Relaxed structures: ZrTi5C6

One point defect at a time was put into ZrTi5C6: C vacancy (site 3 of 4); Ti vacancy (site 2 of 3); Zr vacancy. The perfect cell has 48 atoms. Its lattice was held, and the atoms relaxed.

ZrTi5C6 (P4/mmm), relaxed in r2SCAN:
{"group": "P4/mmm", "cell": {"a": 3.121, "c": 13.169}, "sites": [["C", "1b", 0, 0, 0.5], ["C", "1c", 0.5, 0.5, 0], ["C", "2g", 0, 0, 0.1632], ["C", "2h", 0.5, 0.5, 0.3243], ["Ti", "1a", 0, 0, 0], ["Ti", "2g", 0, 0, 0.3248], ["Ti", "2h", 0.5, 0.5, 0.1625], ["Zr", "1d", 0.5, 0.5, 0.5]]}

ZrTi5C6 (P4/mmm), relaxed in r2SCAN+D3(BJ):
{"group": "P4/mmm", "cell": {"a": 3.108, "c": 13.115}, "sites": [["C", "1b", 0, 0, 0.5], ["C", "1c", 0.5, 0.5, 0], ["C", "2g", 0, 0, 0.1632], ["C", "2h", 0.5, 0.5, 0.3245], ["Ti", "1a", 0, 0, 0], ["Ti", "2g", 0, 0, 0.325], ["Ti", "2h", 0.5, 0.5, 0.1626], ["Zr", "1d", 0.5, 0.5, 0.5]]}

A neutral C vacancy (site 3 of 4) in ZrTi5C6 (P4/mmm), 48-atom cell, relaxed in r2SCAN:
{"group": "I4/mmm", "cell": {"a": 6.242, "c": 26.338}, "sites": [["C", "2b", 0, 0, 0.5], ["C", "4c", 0, 0.5, 0], ["C", "4e", 0, 0, 0.1685], ["C", "4e", 0, 0, 0.3319], ["C", "8f", 0.25, 0.25, 0.25], ["C", "8g", 0, 0.5, 0.1686], ["C", "16m", 0.2486, 0.2486, 0.0874], ["Ti", "4d", 0, 0.5, 0.25], ["Ti", "4e", 0, 0, 0.0926], ["Ti", "4e", 0, 0, 0.2503], ["Ti", "4e", 0, 0, 0.4121], ["Ti", "8g", 0, 0.5, 0.0875], ["Ti", "16m", 0.2484, 0.2484, 0.3308], ["Zr", "8h", 0.2489, 0.2489, 0.5]]}

A neutral C vacancy (site 3 of 4) in ZrTi5C6 (P4/mmm), 48-atom cell, relaxed in PBEsol:
{"group": "I4/mmm", "cell": {"a": 6.19, "c": 26.123}, "sites": [["C", "2b", 0, 0, 0.5], ["C", "4c", 0, 0.5, 0], ["C", "4e", 0, 0, 0.1685], ["C", "4e", 0, 0, 0.332], ["C", "8f", 0.25, 0.25, 0.25], ["C", "8g", 0, 0.5, 0.1685], ["C", "16m", 0.2487, 0.2487, 0.0873], ["Ti", "4d", 0, 0.5, 0.25], ["Ti", "4e", 0, 0, 0.0922], ["Ti", "4e", 0, 0, 0.2503], ["Ti", "4e", 0, 0, 0.4125], ["Ti", "8g", 0, 0.5, 0.0872], ["Ti", "16m", 0.2485, 0.2485, 0.3309], ["Zr", "8h", 0.2495, 0.2495, 0.5]]}

A neutral Ti vacancy (site 2 of 3) in ZrTi5C6 (P4/mmm), 48-atom cell, relaxed in r2SCAN:
{"group": "I4mm", "cell": {"a": 6.242, "c": 26.338}, "sites": [["C", "2a", 0, 0, 0.0881], ["C", "2a", 0, 0, 0.2485], ["C", "2a", 0, 0, 0.4135], ["C", "2a", 0, 0, 0.5875], ["C", "2a", 0, 0, 0.7496], ["C", "2a", 0, 0, 0.9123], ["C", "4b", 0, 0.5, 0.0879], ["C", "4b", 0, 0.5, 0.2506], ["C", "4b", 0, 0.5, 0.4115], ["C", "8c", 0.2406, 0.2406, 0.8315], ["C", "8c", 0.2499, 0.2499, 0.6685], ["C", "8c", 0.25, 0.25, 0.0007], ["Ti", "2a", 0, 0, 0.1684], ["Ti", "2a", 0, 0, 0.6697], ["Ti", "2a", 0, 0, 0.8312], ["Ti", "4b", 0, 0.5, 0.1688], ["Ti", "4b", 0, 0.5, 0.3311], ["Ti", "8c", 0.247, 0.247, 0.2509], ["Ti", "8c", 0.2471, 0.2471, 0.4112], ["Ti", "8c", 0.25, 0.25, 0.5875], ["Zr", "2a", 0, 0, 0.5004], ["Zr", "2a", 0, 0, 0.999], ["Zr", "4b", 0, 0.5, 0.4998]]}

A neutral Ti vacancy (site 2 of 3) in ZrTi5C6 (P4/mmm), 48-atom cell, relaxed in PBEsol:
{"group": "I4mm", "cell": {"a": 6.19, "c": 26.123}, "sites": [["C", "2a", 0, 0, 0.0879], ["C", "2a", 0, 0, 0.2491], ["C", "2a", 0, 0, 0.413], ["C", "2a", 0, 0, 0.5872], ["C", "2a", 0, 0, 0.7497], ["C", "2a", 0, 0, 0.9124], ["C", "4b", 0, 0.5, 0.0877], ["C", "4b", 0, 0.5, 0.2505], ["C", "4b", 0, 0.5, 0.4118], ["C", "8c", 0.2419, 0.2419, 0.8316], ["C", "8c", 0.2499, 0.2499, 0.6684], ["C", "8c", 0.25, 0.25, 0.5004], ["Ti", "2a", 0, 0, 0.1685], ["Ti", "2a", 0, 0, 0.6694], ["Ti", "2a", 0, 0, 0.8313], ["Ti", "4b", 0, 0.5, 0.1688], ["Ti", "4b", 0, 0.5, 0.3313], ["Ti", "8c", 0.2475, 0.2475, 0.2508], ["Ti", "8c", 0.2477, 0.2477, 0.4118], ["Ti", "8c", 0.25, 0.25, 0.5872], ["Zr", "2a", 0, 0, 0.5003], ["Zr", "2a", 0, 0, 0.9993], ["Zr", "4b", 0, 0.5, 0.4998]]}

A neutral Zr vacancy in ZrTi5C6 (P4/mmm), 48-atom cell, relaxed in r2SCAN:
{"group": "I4/mmm", "cell": {"a": 6.242, "c": 26.338}, "sites": [["C", "4d", 0, 0.5, 0.25], ["C", "4e", 0, 0, 0.0877], ["C", "4e", 0, 0, 0.2502], ["C", "4e", 0, 0, 0.4111], ["C", "8g", 0, 0.5, 0.0869], ["C", "8h", 0.2477, 0.2477, 0], ["C", "16m", 0.2499, 0.2499, 0.1682], ["Ti", "4e", 0, 0, 0.1675], ["Ti", "4e", 0, 0, 0.3312], ["Ti", "8f", 0.25, 0.25, 0.25], ["Ti", "8g", 0, 0.5, 0.1683], ["Ti", "16m", 0.2465, 0.2465, 0.4139], ["Zr", "2a", 0, 0, 0], ["Zr", "4c", 0, 0.5, 0]]}

A neutral Zr vacancy in ZrTi5C6 (P4/mmm), 48-atom cell, relaxed in PBEsol:
{"group": "I4/mmm", "cell": {"a": 6.19, "c": 26.123}, "sites": [["C", "4d", 0, 0.5, 0.25], ["C", "4e", 0, 0, 0.0875], ["C", "4e", 0, 0, 0.2502], ["C", "4e", 0, 0, 0.4118], ["C", "8g", 0, 0.5, 0.0868], ["C", "8h", 0.2496, 0.2496, 0], ["C", "16m", 0.2499, 0.2499, 0.1681], ["Ti", "4e", 0, 0, 0.1677], ["Ti", "4e", 0, 0, 0.3314], ["Ti", "8f", 0.25, 0.25, 0.25], ["Ti", "8g", 0, 0.5, 0.1683], ["Ti", "16m", 0.247, 0.247, 0.414], ["Zr", "2a", 0, 0, 0], ["Zr", "4c", 0, 0.5, 0]]}

A neutral Zr vacancy in ZrTi5C6 (P4/mmm), 48-atom cell, relaxed in r2SCAN+D3(BJ):
{"group": "I4/mmm", "cell": {"a": 6.216, "c": 26.23}, "sites": [["C", "4d", 0, 0.5, 0.25], ["C", "4e", 0, 0, 0.0876], ["C", "4e", 0, 0, 0.2502], ["C", "4e", 0, 0, 0.4114], ["C", "8g", 0, 0.5, 0.0869], ["C", "8h", 0.2483, 0.2483, 0], ["C", "16m", 0.2499, 0.2499, 0.1682], ["Ti", "4e", 0, 0, 0.1676], ["Ti", "4e", 0, 0, 0.3313], ["Ti", "8f", 0.25, 0.25, 0.25], ["Ti", "8g", 0, 0.5, 0.1683], ["Ti", "16m", 0.2465, 0.2465, 0.4139], ["Zr", "2a", 0, 0, 0], ["Zr", "4c", 0, 0.5, 0]]}
